Computed properties of Ba4TeSI2 (P2/m)

The starting structure is a calculated one from the Alexandria database (agm004826945).

We optimised the atoms and lattice with plane-wave r2SCAN in our DFT code, keeping the symmetry. For comparison we relaxed it with PBEsol (our DFT code) and the machine-learned potential PET-OMat-S.

Computing times, on virtual CPUs of a shared AMD EPYC server
Method | k-points | One run
r2SCAN (our DFT code) | 5×8×5 | 2.1 min on 1 CPU
PBEsol (our DFT code) | 5×8×5 | 88 s on 1 CPU
r2SCAN+SOC (our DFT code) | 5×8×5 | 92 s on 4 CPUs
HSE06 (our DFT code) | 4×7×4 | 65 s on 6 CPUs
PET-OMat-S | n/a | under 1 s on 1 CPU
One run is the wall time to compute the 8-atom cell from scratch, at fixed geometry with those k-points, plus any analysis of its bands, orbitals and charges, which differs between methods.

The formation energy's elemental references include the I2 molecule and the S8 molecule. The density of states is a broadened average over interpolated bands, and can be 20% or more from the value at the Fermi level itself.

data_Ba4TeSI2
_symmetry_space_group_name_H-M 'P2/m'
_symmetry_Int_Tables_number 10
_cell_length_a 8.364
_cell_length_b 4.788
_cell_length_c 8.557
_cell_angle_alpha 90
_cell_angle_beta 108.71
_cell_angle_gamma 90
loop_
_atom_site_label
_atom_site_fract_x
_atom_site_fract_y
_atom_site_fract_z
S1 0.5 0.5 0
Te1 0 0 0
I1 0 0.5 0.5
I2 0.5 0 0.5
Ba1 0.7193 0 0.2105
Ba2 0.2596 0.5 0.2225

At 0 K, r2SCAN finds no imaginary vibration at the zone centre.

Property | Method and value
Formation energy (eV/atom) | r2SCAN gives −1.994, PBEsol gives −1.795, PET-OMat-S gives −1.699
Volume per atom (Å³) | r2SCAN gives 40.57, PBEsol gives 38.33, PET-OMat-S gives 41.63
Bulk modulus (GPa) | PBEsol gives 31, PET-OMat-S gives 23
Density of states at E_F (states/eV per atom) | r2SCAN gives 0.47, PBEsol gives 0.46
Shear modulus (GPa) | PBEsol gives 16, PET-OMat-S gives 11
Debye temperature from elasticity (K) | PBEsol gives 171, PET-OMat-S gives 148

It has no band gap in r2SCAN, and the states at the Fermi level are mainly Ba d. It has none in HSE06 either. r2SCAN-L in the program VASP has no result, as it failed a test of convergence.